Computed properties of Zr3Ta4C7 (R3m)

The starting structure is that of TaC (Fm-3m), with 3/7 of the Ta replaced by Zr in one ordered arrangement.

We optimised the atoms and lattice with plane-wave r2SCAN in VASP, keeping the symmetry. For comparison we relaxed it with PBEsol (VASP) and the machine-learned potential MACE-MPA-0.

Computing times, on virtual CPUs of a shared Intel Xeon server
Method | k-points | One run
r2SCAN (VASP) | 11×11×11 | 2.9 min on 16 CPUs
PBEsol (VASP) | 11×11×11 | 4.4 min on 12 CPUs
LAK (VASP) | 11×11×11 | 6.8 min on 12 CPUs
MACE-MPA-0 | n/a | under 1 s on 1 CPU
One run is the wall time to compute the 14-atom cell from scratch, at fixed geometry with those k-points, plus any analysis of its bands, orbitals and charges, which differs between methods.

The formation energy's elemental references include diamond-cubic C. The density of states is a broadened average over interpolated bands, and can be 20% or more from the value at the Fermi level itself.

data_Zr3Ta4C7
_symmetry_space_group_name_H-M 'R3m'
_symmetry_Int_Tables_number 160
_cell_length_a 3.225
_cell_length_b 3.225
_cell_length_c 55.48
_cell_angle_alpha 90
_cell_angle_beta 90
_cell_angle_gamma 120
loop_
_atom_site_label
_atom_site_fract_x
_atom_site_fract_y
_atom_site_fract_z
C1 0 0 0.3583
C2 0 0 0.0708
C3 0 0 0.783
C4 0 0 0.5003
C5 0 0 0.2122
C6 0 0 0.9292
C7 0 0 0.6462
Zr1 0 0 0.1417
Zr2 0 0 0.5711
Zr3 0 0 0.2871
Ta1 0 0 0.0019
Ta2 0 0 0.7146
Ta3 0 0 0.4271
Ta4 0 0 0.8563

At 0 K, MACE-MPA-0 finds no imaginary vibration in a supercell of 56 atoms.

Property | r2SCAN | PBEsol | MACE-MPA-0
Formation energy (eV/atom) | −0.898 | −0.807 | −0.775
Volume per atom (Å³) | 11.90 | 11.66 | 11.92
Bulk modulus (GPa) | n/a | n/a | 329
Density of states within 0.4 eV of E_F (states/eV per atom) | 0.26 | 0.28 | n/a

It has no band gap in r2SCAN, and the states at the Fermi level are mainly Ta d, Zr d and C p.